Relaxed structures: MoReS2Te2

In MoReS2Te2, every Mo atom was replaced by V, Zr or W. Each began in the structure of MoReS2Te2, and the atoms and the lattice relaxed within its symmetry.

VReS2Te2 (P-6m2), unstable to distortion according to a learned potential, relaxed in PBE+D3(BJ) (GPAW):
{"group": "P-6m2", "cell": {"a": 3.259, "c": 12.226}, "sites": [["Re", "1d", "1/3", "2/3", 0.5], ["S", "2h", "1/3", "2/3", 0.1174], ["Te", "2i", "2/3", "1/3", 0.3412], ["V", "1e", "2/3", "1/3", 0]]}

ZrReS2Te2 (P-6m2), spin-polarized, unstable to distortion according to a learned potential, relaxed in PBE+D3(BJ) (GPAW):
{"group": "P-6m2", "cell": {"a": 3.528, "c": 12.313}, "sites": [["Re", "1d", "1/3", "2/3", 0.5], ["S", "2h", "1/3", "2/3", 0.1279], ["Te", "2i", "2/3", "1/3", 0.3574], ["Zr", "1e", "2/3", "1/3", 0]]}

WReS2Te2 (P-6m2), unstable to distortion according to a learned potential, relaxed in PBE+D3(BJ) (GPAW):
{"group": "P-6m2", "cell": {"a": 3.236, "c": 13.119}, "sites": [["Re", "1d", "1/3", "2/3", 0.5], ["S", "2h", "1/3", "2/3", 0.1181], ["Te", "2i", "2/3", "1/3", 0.3509], ["W", "1e", "2/3", "1/3", 0]]}

VReS2Te2 (P-6m2), held on the lattice of MoReS2Te2, relaxed in PBE+D3(BJ) (GPAW):
{"group": "P-6m2", "cell": {"a": 3.244, "c": 12.963}, "sites": [["Re", "1d", "1/3", "2/3", 0.5], ["S", "2h", "1/3", "2/3", 0.1122], ["Te", "2i", "2/3", "1/3", 0.3484], ["V", "1e", "2/3", "1/3", 0]]}
